Crystal record: Ti2CoRuSi2 (R3m)

This crystal was built from Ti2CoNiSi2 (R3m; itself made from CoSi2 by substitution) by replacing Ni by Ru.

r2SCAN: meta-GGA DFT (our DFT code), gave the structure
HSE06: hybrid DFT (our DFT code), relaxed for itself
PBEsol: plane-wave DFT (our DFT code), relaxed for itself

Computing times, on virtual CPUs of a shared AMD EPYC server
Method | k-points | One run
r2SCAN (our DFT code) | 10×10×10 | 83 s on 1 CPU
r2SCAN (VASP) | 10×10×10 | not given
PBEsol (our DFT code) | 10×10×10 | 47 s on 1 CPU
r2SCAN (our DFT code, second run) | 10×10×10 | 58 s on 1 CPU
OFR2 (VASP) | 10×10×10 | not given
HSE06 (our DFT code) | 8×8×8 | 1.7 min on 6 CPUs
RPA@r2SCAN (VASP) | n/a | not given
One run is the wall time to compute the 6-atom cell from scratch, at fixed geometry with those k-points, plus any analysis of its bands, orbitals and charges, which differs between methods. The RPA's time for a cell covers about twenty starts of its program, on the primitive cell and several k-meshes, which count as one run.

A machine-learned potential finds that this structure, once disturbed, distorts and gains at least 182 meV per atom. The properties listed below are for a state with no moment on Co. HSE06 tends to make a metal's bands too wide and its moments too large, so a GGA is often nearer to measurement. The density of states is a broadened average over interpolated bands, and can be 20% or more from the value at the Fermi level itself.

Formation energy (eV/atom): r2SCAN gives −0.346, HSE06 gives −0.312, PBEsol gives −0.391
Volume per atom (Å³): r2SCAN gives 15.46, HSE06 gives 15.24, PBEsol gives 15.17
Density of states at E_F (states/eV per atom): r2SCAN gives 0.61, HSE06 gives 0.46, PBEsol gives 0.70

It has no band gap in r2SCAN. It has none in HSE06 either.

At 0 K, the machine-learned potential PET-OMat-S finds it unstable, with imaginary vibration at the zone centre (down to 57i cm⁻¹). The RPA's numerical error is about 5 meV per atom in a crystal with a clear gap and 15 in one without, or at times three times that, so it doesn't resolve smaller differences. Its formation energies count from magnetic elements whose own energies can be 0.1 to 0.2 eV per atom off. In RPA@r2SCAN (VASP), at the r2SCAN geometry, this crystal's formation energy from the elements is −0.256 eV/atom.

The crystal is trigonal (R3m). Its primitive cell in fractional coordinates:
a, b, c = 4.152, 4.152, 6.66 Å; α, β, γ = 108.16°, 90°, 120°
Si 0.3638 0.7276 0.0913
Si 0.1421 0.2842 0.4263
Ti 0.8657 0.7314 0.5971
Ti 0.6271 0.2542 0.8814
Co 0.4941 0.9881 0.4822
Ru 0.0073 0.0145 0.0218